Relaxed structures: Sn3S2Se4

In a sheet of Sn3S2Se4, every Sn atom was replaced by Ge or Zr. Each began in the structure of Sn3S2Se4, and the atoms and the in-plane lattice relaxed within its symmetry.

A sheet of Sn3S2Se4, relaxed in PBE (GPAW):
9
Lattice="10.0639 -0.0001 0 -0.7208 3.7402 0 0 0 16.2249" pbc="T T F"
Se 2.149 0.414 6.531
Se 8.635 1.664 6.513
Se 5.026 2.908 6.491
Sn 6.465 1.246 8.1
Sn 2.895 2.498 8.122
Sn 9.324 3.736 8.134
S 4.346 0.838 9.562
S 7.157 3.319 9.556
Se 0.719 2.078 9.747

A sheet of Ge3S2Se4, relaxed in PBE (GPAW):
9
Lattice="9.4222 -0.0036 0 -0.6761 3.5085 0 0 0 16.0691" pbc="T T F"
Se 2.012 0.388 6.531
Se 8.073 1.556 6.51
Se 4.705 2.726 6.494
Ge 6.052 1.166 8.027
Ge 2.718 2.343 8.035
Ge 8.719 3.5 8.042
S 4.078 0.786 9.404
S 6.705 3.112 9.4
Se 0.668 1.948 9.574

A sheet of Zr3S2Se4, relaxed in PBE (GPAW):
9
Lattice="9.9258 -0.0004 0 -0.7111 3.6896 0 0 0 16.3005" pbc="T T F"
Se 4.965 2.87 6.532
Se 2.117 0.408 6.566
Se 8.517 1.641 6.554
Zr 6.376 1.229 8.172
Zr 2.857 2.464 8.17
Zr 9.195 3.685 8.172
S 4.265 0.822 9.555
S 7.066 3.275 9.552
Se 0.716 2.051 9.763

A sheet of Zr3S2Se4, held on the lattice of Sn3S2Se4, relaxed in PBE (GPAW):
9
Lattice="10.0639 -0.0001 0 -0.7208 3.7402 0 0 0 16.2249" pbc="T T F"
Se 8.634 1.664 6.547
Se 5.036 2.91 6.524
Se 2.145 0.413 6.557
Zr 6.464 1.246 8.146
Zr 2.899 2.498 8.136
Zr 9.322 3.736 8.141
S 4.324 0.833 9.498
S 7.164 3.32 9.498
Se 0.727 2.08 9.707
